Relaxed structures: ZrSi5N8

Biaxial strain was applied to ZrSi5N8 in the (010) plane. Positive strain is tensile. Indices refer to the conventional cell of the ordered crystal (Pm). The atoms and the rest of the lattice relaxed, so that the only stress is the imposed one.

ZrSi5N8 (Pm), -1.5% biaxial strain in the (010) plane, relaxed in PBE (VASP):
{"group": "Pm", "cell": {"a": 7.712, "b": 3.026, "c": 7.763, "beta": 118.13}, "sites": [["N", "1a", 0.029, 0, 0.7135], ["N", "1a", 0.292, 0, 0.3214], ["N", "1a", 0.6638, 0, 0.3292], ["N", "1a", 0.7021, 0, 0.0063], ["N", "1b", 0.2989, 0.5, 0.6455], ["N", "1b", 0.3387, 0.5, 0.0266], ["N", "1b", 0.7057, 0.5, 0.643], ["N", "1b", 0.971, 0.5, 0.3098], ["Si", "1a", 0.4096, 0, 0.1725], ["Si", "1a", 0.7714, 0, 0.5829], ["Si", "1a", 0.8388, 0, 0.2505], ["Si", "1b", 0.1641, 0.5, 0.7695], ["Si", "1b", 0.2235, 0.5, 0.3987], ["Zr", "1b", 0.5912, 0.5, 0.8303]]}

ZrSi5N8 (Pm), +1.5% biaxial strain in the (010) plane, relaxed in PBE (VASP):
{"group": "Pm", "cell": {"a": 7.947, "b": 2.986, "c": 7.999, "beta": 118.13}, "sites": [["N", "1a", 0.0304, 0, 0.7096], ["N", "1a", 0.2935, 0, 0.3254], ["N", "1a", 0.6637, 0, 0.3291], ["N", "1a", 0.6966, 0, 0.0058], ["N", "1b", 0.3011, 0.5, 0.6472], ["N", "1b", 0.3359, 0.5, 0.0282], ["N", "1b", 0.7105, 0.5, 0.6457], ["N", "1b", 0.9702, 0.5, 0.3092], ["Si", "1a", 0.4091, 0, 0.176], ["Si", "1a", 0.7757, 0, 0.5809], ["Si", "1a", 0.8331, 0, 0.2467], ["Si", "1b", 0.1679, 0.5, 0.7698], ["Si", "1b", 0.2208, 0.5, 0.4015], ["Zr", "1b", 0.5915, 0.5, 0.825]]}

ZrSi5N8 (Pm), +3% biaxial strain in the (010) plane, relaxed in PBE (VASP):
{"group": "Pm", "cell": {"a": 8.064, "b": 2.97, "c": 8.117, "beta": 118.13}, "sites": [["N", "1a", 0.0309, 0, 0.708], ["N", "1a", 0.2937, 0, 0.327], ["N", "1a", 0.664, 0, 0.3291], ["N", "1a", 0.6952, 0, 0.0054], ["N", "1b", 0.3021, 0.5, 0.6481], ["N", "1b", 0.3351, 0.5, 0.0292], ["N", "1b", 0.7122, 0.5, 0.6467], ["N", "1b", 0.9697, 0.5, 0.309], ["Si", "1a", 0.4087, 0, 0.1771], ["Si", "1a", 0.777, 0, 0.5801], ["Si", "1a", 0.8309, 0, 0.2453], ["Si", "1b", 0.169, 0.5, 0.7692], ["Si", "1b", 0.2197, 0.5, 0.4026], ["Zr", "1b", 0.5918, 0.5, 0.8233]]}

ZrSi5N8 (Pm), +3% biaxial strain in the (010) plane, other dimensions held, relaxed in PBE (VASP):
{"group": "Pm", "cell": {"a": 8.064, "b": 3.004, "c": 8.117, "beta": 118.13}, "sites": [["N", "1a", 0.0319, 0, 0.7086], ["N", "1a", 0.2928, 0, 0.3271], ["N", "1a", 0.664, 0, 0.3292], ["N", "1a", 0.6944, 0, 0.0042], ["N", "1b", 0.3024, 0.5, 0.6482], ["N", "1b", 0.3349, 0.5, 0.03], ["N", "1b", 0.7137, 0.5, 0.6469], ["N", "1b", 0.9686, 0.5, 0.3078], ["Si", "1a", 0.4083, 0, 0.1774], ["Si", "1a", 0.7778, 0, 0.5807], ["Si", "1a", 0.8305, 0, 0.2445], ["Si", "1b", 0.1692, 0.5, 0.7697], ["Si", "1b", 0.219, 0.5, 0.4023], ["Zr", "1b", 0.5926, 0.5, 0.8235]]}
